Crystal record: Sr4SbNbO8 (C2/m)

This crystal was modelled from Sr4BiNbO8 (C2/m; itself made from Sr2TiO4 by substitution) by replacing Bi by Sb.

Method
Quantum ESPRESSO relaxed the cell in PBE, with GBRV 1.5 ultrasoft PBE pseudopotentials, cutoffs of 45 Ry for the orbitals and 360 Ry for the density, and Gaussian smearing of 0.1 eV. A copy was also relaxed with the machine-learned potential SevenNet-l3i5.

Computing times, on virtual CPUs of a shared server
Method | k-points | One run
PBE (Quantum ESPRESSO) | 7×7×4 | 2.6 min on 16 CPUs
SevenNet-l3i5 | n/a | under 1 s on 1 CPU
One run is the wall time to compute the 14-atom cell from scratch, at fixed geometry with those k-points, plus any analysis of its bands, orbitals and charges, which differs between methods.

A machine-learned potential finds that this structure, once disturbed, distorts and gains at least 53 meV per atom. The density of states is a broadened average over interpolated bands, and can be 20% or more from the value at the Fermi level itself. The orbitals' densities at the program's own Fermi level add up to more than the PBE density of states. Two such values in three are over 10% too low, and some by half.

Structure
The crystal is monoclinic (C2/m). Its primitive cell in fractional coordinates:
a, b, c = 7.067, 7.067, 8.381 Å; α, β, γ = 107.83°, 107.83°, 34.74°
O 0.848 0.848 0.4744
O 0.1783 0.1783 0.1354
O 0.9623 0.9623 0.2489
O 0.5 0.5 0
O 0.8217 0.8217 0.8646
O 0.152 0.152 0.5256
O 0.0377 0.0377 0.7511
O 0.5 0.5 0.5
Sr 0.6558 0.6558 0.3243
Sr 0.3589 0.3589 0.1749
Sr 0.6411 0.6411 0.8251
Sr 0.3442 0.3442 0.6757
Nb 0 0 0.5
Sb 0 0 0

Properties
Property | Method and value
Formation energy (eV/atom) | PBE gives −2.471, SevenNet-l3i5 gives −2.460
Volume per atom (Å³) | PBE gives 16.14, SevenNet-l3i5 gives 16.19
Bulk modulus (GPa) | SevenNet-l3i5 gives 81
Density of states within 0.4 eV of E_F (states/eV per atom) | PBE gives 0.14

It has no band gap in PBE, and the states at the Fermi level are mainly Nb d and O p.

Stability
At 0 K, SevenNet-l3i5 finds it unstable, with imaginary vibration at the zone centre (down to 124i cm⁻¹).